Relaxed structures: In4P3As

In In4P3As, one As atom in 4 was replaced by Si, Ge or Sb. All runs used one cell of 32 atoms, in which the atoms and the lattice relaxed.

Si substituting for As in In4P3As (R3m), 1 in 4, spin-polarized, relaxed in PBE (GPAW):
{"group": "R3m", "cell": {"a": 8.456, "c": 41.789}, "sites": [["As", "9b", 0.168, 0.336, 0.5213], ["In", "3a", 0, 0, 0.0005], ["In", "3a", 0, 0, 0.2506], ["In", "3a", 0, 0, 0.4984], ["In", "3a", 0, 0, 0.749], ["In", "9b", 0.0012, 0.5006, 0.2521], ["In", "9b", 0.1667, 0.3335, 0.0825], ["In", "9b", 0.1668, 0.3337, 0.3339], ["In", "9b", 0.1709, 0.3418, 0.8309], ["P", "3a", 0, 0, 0.4366], ["P", "3a", 0, 0, 0.6875], ["P", "3a", 0, 0, 0.9387], ["P", "9b", 0.0009, 0.5004, 0.4362], ["P", "9b", 0.0011, 0.5006, 0.939], ["P", "9b", 0.1668, 0.3335, 0.0209], ["Si", "3a", 0, 0, 0.1888]]}

Ge substituting for As in In4P3As (R3m), 1 in 4, spin-polarized, relaxed in PBE (GPAW):
{"group": "R3m", "cell": {"a": 8.464, "c": 41.857}, "sites": [["As", "9b", 0.0019, 0.501, 0.812], ["Ge", "3a", 0, 0, 0.8109], ["In", "3a", 0, 0, 0.2513], ["In", "3a", 0, 0, 0.5017], ["In", "3a", 0, 0, 0.7484], ["In", "3a", 0, 0, 0.9994], ["In", "9b", 0.0004, 0.5002, 0.2509], ["In", "9b", 0.0006, 0.5003, 0.9994], ["In", "9b", 0.0046, 0.5023, 0.5028], ["In", "9b", 0.1671, 0.3342, 0.0812], ["P", "3a", 0, 0, 0.0612], ["P", "3a", 0, 0, 0.3125], ["P", "3a", 0, 0, 0.5634], ["P", "9b", 0.0002, 0.5001, 0.3125], ["P", "9b", 0.1667, 0.3335, 0.3942], ["P", "9b", 0.1673, 0.3345, 0.8974]]}

Sb substituting for As in In4P3As (R3m), 1 in 4, relaxed in PBE (GPAW):
{"group": "R3m", "cell": {"a": 8.528, "c": 41.82}, "sites": [["As", "9b", 0.0006, 0.5003, 0.1878], ["In", "3a", 0, 0, 0.0008], ["In", "3a", 0, 0, 0.2551], ["In", "3a", 0, 0, 0.4979], ["In", "3a", 0, 0, 0.7484], ["In", "9b", 0.012, 0.506, 0.4968], ["In", "9b", 0.1668, 0.3336, 0.0827], ["In", "9b", 0.1671, 0.3342, 0.3343], ["In", "9b", 0.1671, 0.3342, 0.5853], ["P", "3a", 0, 0, 0.4362], ["P", "3a", 0, 0, 0.6872], ["P", "3a", 0, 0, 0.9388], ["P", "9b", 0.0021, 0.501, 0.4354], ["P", "9b", 0.1667, 0.3334, 0.0208], ["P", "9b", 0.168, 0.336, 0.2726], ["Sb", "3a", 0, 0, 0.1883]]}
